Orthorhombic Mg2CdWTe6 from first principles

This crystal was built from Sr2CdWO6 (I4/m) by relaxing it anew from a structure of space group Pmm2, then replacing Sr by Mg, then replacing O by Te.

We optimised the atoms and lattice with plane-wave r2SCAN in our DFT code, keeping the symmetry. We then ran optB88-vdW (VASP) on the result. For comparison we relaxed it with PBEsol (GPAW).

Computing times, on virtual CPUs of a shared Intel Xeon (Granite Rapids) server
Method | k-points | One run
r2SCAN (our DFT code) | 6×6×6 | not given
r2SCAN (GPAW) | 6×6×6 | 14 min on 8 CPUs
PBEsol (GPAW) | 6×6×6 | 4 min on 8 CPUs
TPSS (VASP) | 6×6×6 | not given
One run is the wall time to compute the 10-atom cell from scratch, at fixed geometry with those k-points, plus any analysis of its bands, orbitals and charges, which differs between methods.

A machine-learned potential finds that this structure, once disturbed, distorts and gains at least 52 meV per atom. The density of states is a broadened average over interpolated bands, and can be 20% or more from the value at the Fermi level itself. The orbitals' densities at the program's own Fermi level add up to more than the r2SCAN density of states. Two such values in three are over 10% too low, and some by half.

data_Mg2CdWTe6
_symmetry_space_group_name_H-M 'Imm2'
_symmetry_Int_Tables_number 44
_cell_length_a 8.506
_cell_length_b 8.807
_cell_length_c 10.241
_cell_angle_alpha 90
_cell_angle_beta 90
_cell_angle_gamma 90
loop_
_atom_site_label
_atom_site_fract_x
_atom_site_fract_y
_atom_site_fract_z
Te1 0.2566 0 0.8992
Te2 0.1923 0 0.299
Te3 0 0.2931 0.0868
Mg1 0 0.2652 0.3609
Cd1 0.5 0 0.3549
W1 0 0 0.0433

Method | Formation energy (eV/atom) | Volume per atom (Å³) | Density of states at E_F (states/eV per atom)
r2SCAN | −0.171 | 38.36 | 0.12
PBEsol | −0.049 | 36.33 | 0.21
optB88-vdW | n/a | n/a | 0.19

It has no band gap in r2SCAN, and the states at the Fermi level are mainly Te p and W d. The machine-learned potential PET-OMAD-S has no result, as it relaxes the crystal to another structure.